Orthorhombic Zr2CoFeIn from first principles

Zr2CoFeIn was built from Zr2CoNiIn (Cmmm; itself made from Zr2Co2In by substitution) by replacing Ni by Fe.

How was it computed?
Structure relaxed by PBEsol in the program VASP. Relaxed separately: the machine-learned potential PET-OMat-S.

Computing times, on virtual CPUs of a shared server
Method | k-points | One run
PBEsol (VASP) | 5×5×10 | 3.5 min on 12 CPUs
PET-OMat-S | n/a | under 1 s on 1 CPU
One run is the wall time to compute the 10-atom cell from scratch, at fixed geometry with those k-points, plus any analysis of its bands, orbitals and charges, which differs between methods.

The density of states is a broadened average over interpolated bands, and can be 20% or more from the value at the Fermi level itself. The spins were started parallel, and another order may lie lower.

What does the calculation predict?
Property | Method and value
Formation energy (eV/atom) | PBEsol gives −0.310, PET-OMat-S gives −0.283
Spin moment per atom (μB) | PBEsol gives 0.25
Volume per atom (Å³) | PBEsol gives 16.73, PET-OMat-S gives 17.44
Bulk modulus (GPa) | PET-OMat-S gives 125
Density of states within 0.4 eV of E_F (states/eV per atom) | PBEsol gives 0.95

It has no band gap in PBEsol, and the states at the Fermi level are mainly Fe d, Co d and Zr d.

What is known of its stability?
At 0 K, PET-OMat-S finds no imaginary vibration in a supercell of 40 atoms.

Where are the atoms?
The crystal is orthorhombic (Cmmm). Its primitive cell in extended XYZ format, in Å:
10
Lattice="-0.042 -7.0999 0 7.0992 0.1066 0 0 0 3.3191" pbc="T T T"
Co 4.398 -2.62 0
Co 2.659 -4.374 0
Fe 6.27 -6.213 0
Fe 0.787 -0.78 0
Zr 1.239 -5.807 1.66
Zr 4.724 -4.681 1.66
Zr 2.333 -2.312 1.66
Zr 5.818 -1.186 1.66
In 3.55 0.053 0
In -0.021 -3.55 0